Relaxed structures: RhAuIn4

Superlattices of RhAuIn4 and RhAuCd4 were built with (001) interfaces. Each has n planes of In and then n of Cd, and n was varied. Each stands free: its atoms and lattice relaxed, so the two kinds of layer share one in-plane lattice. The two pure crystals are given unstrained, in the same structure.

RhAuIn4 (P4/mmm), relaxed in PBEsol (our DFT code):
{"group": "P4/mmm", "cell": {"a": 4.481, "c": 6.543}, "sites": [["Au", "1d", 0.5, 0.5, 0.5], ["In", "4i", 0, 0.5, 0.2369], ["Rh", "1a", 0, 0, 0]]}

RhAuIn4 (P4/mmm), relaxed in r2SCAN+SOC (our DFT code):
{"group": "P4/mmm", "cell": {"a": 4.501, "c": 6.567}, "sites": [["Au", "1d", 0.5, 0.5, 0.5], ["In", "4i", 0, 0.5, 0.2372], ["Rh", "1a", 0, 0, 0]]}

RhAuIn4 (P4/mmm), relaxed in r2SCAN-L (VASP):
{"group": "P4/mmm", "cell": {"a": 4.541, "c": 6.633}, "sites": [["Au", "1d", 0.5, 0.5, 0.5], ["In", "4i", 0, 0.5, 0.236], ["Rh", "1a", 0, 0, 0]]}

RhAuIn4 (P4/mmm), relaxed in HSE06 (our DFT code):
{"group": "P4/mmm", "cell": {"a": 4.502, "c": 6.604}, "sites": [["Au", "1d", 0.5, 0.5, 0.5], ["In", "4i", 0, 0.5, 0.2354], ["Rh", "1a", 0, 0, 0]]}

RhAuCd2In2 (P4mm), 1 + 1 superlattice, relaxed in PBEsol (our DFT code):
{"group": "P4mm", "cell": {"a": 4.466, "c": 6.518}, "sites": [["Au", "1b", 0.5, 0.5, 0.5035], ["Cd", "2c", 0, 0.5, 0.2391], ["In", "2c", 0, 0.5, 0.7651], ["Rh", "1a", 0, 0, 0.9882]]}

RhAuCd2In2 (P4mm), 1 + 1 superlattice, relaxed in r2SCAN+SOC (our DFT code):
{"group": "P4mm", "cell": {"a": 4.494, "c": 6.554}, "sites": [["Au", "1b", 0.5, 0.5, 0.5047], ["Cd", "2c", 0, 0.5, 0.2394], ["In", "2c", 0, 0.5, 0.765], ["Rh", "1a", 0, 0, 0.9866]]}

RhAuCd2In2 (P4mm), 1 + 1 superlattice, relaxed in r2SCAN-L (VASP):
{"group": "P4mm", "cell": {"a": 4.528, "c": 6.654}, "sites": [["Au", "1b", 0.5, 0.5, 0.505], ["Cd", "2c", 0, 0.5, 0.2378], ["In", "2c", 0, 0.5, 0.7667], ["Rh", "1a", 0, 0, 0.986]]}

RhAuCd2In2 (P4mm), 1 + 1 superlattice, relaxed in HSE06 (our DFT code):
{"group": "P4mm", "cell": {"a": 4.5, "c": 6.628}, "sites": [["Au", "1b", 0.5, 0.5, 0.5059], ["Cd", "2c", 0, 0.5, 0.2375], ["In", "2c", 0, 0.5, 0.7673], ["Rh", "1a", 0, 0, 0.9844]]}

RhAuCd2In2 (P4/mmm), 2 + 2 superlattice, relaxed in PBEsol (our DFT code):
{"group": "P4/mmm", "cell": {"a": 4.485, "c": 12.921}, "sites": [["Au", "1c", 0.5, 0.5, 0], ["Au", "1d", 0.5, 0.5, 0.5], ["Cd", "4i", 0, 0.5, 0.1294], ["In", "4i", 0, 0.5, 0.3664], ["Rh", "2g", 0, 0, 0.2544]]}

RhAuCd2In2 (P4/mmm), 2 + 2 superlattice, relaxed in HSE06 (our DFT code):
{"group": "P4/mmm", "cell": {"a": 4.526, "c": 13.089}, "sites": [["Au", "1c", 0.5, 0.5, 0], ["Au", "1d", 0.5, 0.5, 0.5], ["Cd", "4i", 0, 0.5, 0.1314], ["In", "4i", 0, 0.5, 0.3668], ["Rh", "2g", 0, 0, 0.2571]]}

RhAuCd2In2 (P4mm), 3 + 3 superlattice, relaxed in r2SCAN (our DFT code):
{"group": "P4mm", "cell": {"a": 4.507, "c": 19.614}, "sites": [["Au", "1b", 0.5, 0.5, 0.1672], ["Au", "1b", 0.5, 0.5, 0.5006], ["Au", "1b", 0.5, 0.5, 0.8335], ["Cd", "2c", 0, 0.5, 0.0799], ["Cd", "2c", 0, 0.5, 0.2556], ["Cd", "2c", 0, 0.5, 0.4115], ["In", "2c", 0, 0.5, 0.5874], ["In", "2c", 0, 0.5, 0.7451], ["In", "2c", 0, 0.5, 0.9222], ["Rh", "1a", 0, 0, 0.3331], ["Rh", "1a", 0, 0, 0.6654], ["Rh", "1a", 0, 0, 0.9969]]}

RhAuCd2In2 (P4mm), 3 + 3 superlattice, relaxed in PBEsol (our DFT code):
{"group": "P4mm", "cell": {"a": 4.48, "c": 19.425}, "sites": [["Au", "1b", 0.5, 0.5, 0.1674], ["Au", "1b", 0.5, 0.5, 0.4997], ["Au", "1b", 0.5, 0.5, 0.8339], ["Cd", "2c", 0, 0.5, 0.0809], ["Cd", "2c", 0, 0.5, 0.2549], ["Cd", "2c", 0, 0.5, 0.4112], ["In", "2c", 0, 0.5, 0.5864], ["In", "2c", 0, 0.5, 0.7452], ["In", "2c", 0, 0.5, 0.9227], ["Rh", "1a", 0, 0, 0.3328], ["Rh", "1a", 0, 0, 0.6653], ["Rh", "1a", 0, 0, 0.9979]]}

RhAuCd2In2 (P4mm), 3 + 3 superlattice, relaxed in HSE06 (our DFT code):
{"group": "P4mm", "cell": {"a": 4.515, "c": 19.729}, "sites": [["Au", "1b", 0.5, 0.5, 0.1668], ["Au", "1b", 0.5, 0.5, 0.5021], ["Au", "1b", 0.5, 0.5, 0.8328], ["Cd", "2c", 0, 0.5, 0.0784], ["Cd", "2c", 0, 0.5, 0.2564], ["Cd", "2c", 0, 0.5, 0.4123], ["In", "2c", 0, 0.5, 0.5886], ["In", "2c", 0, 0.5, 0.7448], ["In", "2c", 0, 0.5, 0.9213], ["Rh", "1a", 0, 0, 0.3338], ["Rh", "1a", 0, 0, 0.6658], ["Rh", "1a", 0, 0, 0.9951]]}

RhAuCd2In2 (P4/mmm), 4 + 4 superlattice, relaxed in r2SCAN (our DFT code):
{"group": "P4/mmm", "cell": {"a": 4.495, "c": 26.332}, "sites": [["Au", "2h", 0.5, 0.5, 0.1245], ["Au", "2h", 0.5, 0.5, 0.3748], ["Cd", "4i", 0, 0.5, 0.0584], ["Cd", "4i", 0, 0.5, 0.1899], ["In", "4i", 0, 0.5, 0.308], ["In", "4i", 0, 0.5, 0.441], ["Rh", "1a", 0, 0, 0], ["Rh", "1b", 0, 0, 0.5], ["Rh", "2g", 0, 0, 0.2522]]}

RhAuCd2In2 (P4/mmm), 4 + 4 superlattice, relaxed in PBEsol (our DFT code):
{"group": "P4/mmm", "cell": {"a": 4.469, "c": 26.049}, "sites": [["Au", "2h", 0.5, 0.5, 0.124], ["Au", "2h", 0.5, 0.5, 0.3743], ["Cd", "4i", 0, 0.5, 0.0586], ["Cd", "4i", 0, 0.5, 0.1889], ["In", "4i", 0, 0.5, 0.3073], ["In", "4i", 0, 0.5, 0.4407], ["Rh", "1a", 0, 0, 0], ["Rh", "1b", 0, 0, 0.5], ["Rh", "2g", 0, 0, 0.2512]]}

RhAuCd2In2 (P4/mmm), 4 + 4 superlattice, relaxed in HSE06 (our DFT code):
{"group": "P4/mmm", "cell": {"a": 4.501, "c": 26.511}, "sites": [["Au", "2h", 0.5, 0.5, 0.1253], ["Au", "2h", 0.5, 0.5, 0.3757], ["Cd", "4i", 0, 0.5, 0.0584], ["Cd", "4i", 0, 0.5, 0.1915], ["In", "4i", 0, 0.5, 0.3089], ["In", "4i", 0, 0.5, 0.4417], ["Rh", "1a", 0, 0, 0], ["Rh", "1b", 0, 0, 0.5], ["Rh", "2g", 0, 0, 0.2539]]}

RhAuCd4 (P4/mmm), relaxed in PBEsol (our DFT code):
{"group": "P4/mmm", "cell": {"a": 4.413, "c": 6.616}, "sites": [["Au", "1d", 0.5, 0.5, 0.5], ["Cd", "4i", 0, 0.5, 0.2353], ["Rh", "1a", 0, 0, 0]]}

RhAuCd4 (P4/mmm), relaxed in r2SCAN+SOC (our DFT code):
{"group": "P4/mmm", "cell": {"a": 4.449, "c": 6.656}, "sites": [["Au", "1d", 0.5, 0.5, 0.5], ["Cd", "4i", 0, 0.5, 0.2349], ["Rh", "1a", 0, 0, 0]]}

RhAuCd4 (P4/mmm), relaxed in r2SCAN-L (VASP):
{"group": "P4/mmm", "cell": {"a": 4.488, "c": 6.76}, "sites": [["Au", "1d", 0.5, 0.5, 0.5], ["Cd", "4i", 0, 0.5, 0.2334], ["Rh", "1a", 0, 0, 0]]}

RhAuCd4 (P4/mmm), relaxed in HSE06 (our DFT code):
{"group": "P4/mmm", "cell": {"a": 4.463, "c": 6.765}, "sites": [["Au", "1d", 0.5, 0.5, 0.5], ["Cd", "4i", 0, 0.5, 0.2321], ["Rh", "1a", 0, 0, 0]]}
